Computed properties of HfZn2Al (P4/mmm)

This crystal was built from HfZn2Ga (P4/mmm) by replacing Ga by Al.

PBEsol: plane-wave DFT (our DFT code), gave the structure
PET-OMat-S: machine-learned potential, relaxed for itself
LDA: plane-wave DFT (VASP), relaxed for itself

Computing times, on virtual CPUs of a shared Intel Xeon (Granite Rapids) server
Method | k-points | One run
PBEsol (our DFT code) | 10×10×10 | 40 s on 1 CPU
LDA (VASP) | 10×10×10 | not given
PET-OMat-S | n/a | under 1 s on 1 CPU
One run is the wall time to compute the 4-atom cell from scratch, at fixed geometry with those k-points, plus any analysis of its bands, orbitals and charges, which differs between methods.

The density of states is a broadened average over interpolated bands, and can be 20% or more from the value at the Fermi level itself. The Fermi velocity is from interpolated bands, which at times puts it 10 to 20% too low.

{"space_group": "P4/mmm (No. 123)", "abc_angstrom": [3.98, 3.98, 4.005], "angles": [90, 90, 90], "sites": [["Zn", "2e", 0, 0.5, 0.5], ["Al", "1a", 0, 0, 0], ["Hf", "1c", 0.5, 0.5, 0]]}

At 0 K, PBEsol finds no imaginary vibration at the zone centre.

Formation energy (eV/atom): PBEsol gives −0.340, PET-OMat-S gives −0.318, LDA gives −0.360
Volume per atom (Å³): PBEsol gives 15.86, PET-OMat-S gives 16.52, LDA gives 15.40
Bulk modulus (GPa): PBEsol gives 116, PET-OMat-S gives 102
Density of states at E_F (states/eV per atom): PBEsol gives 0.30, LDA gives 0.30
Shear modulus (GPa): PBEsol gives 76, PET-OMat-S gives 59
Debye temperature from elasticity (K): PBEsol gives 386, PET-OMat-S gives 342
Highest phonon at Γ (cm⁻¹): PBEsol gives 312, PET-OMat-S gives 294
Mean Fermi velocity (10⁵ m/s): PBEsol gives 6.9, LDA gives 6.8

It has no band gap in PBEsol, and the states at the Fermi level are mainly Hf d.

The measured formation enthalpy is −0.4042 eV/atom at 300 K (Delsante et al., 2024; on samples of about this composition whose sites are disordered; it is an enthalpy at finite temperature), while PBEsol gives −0.340 eV/atom.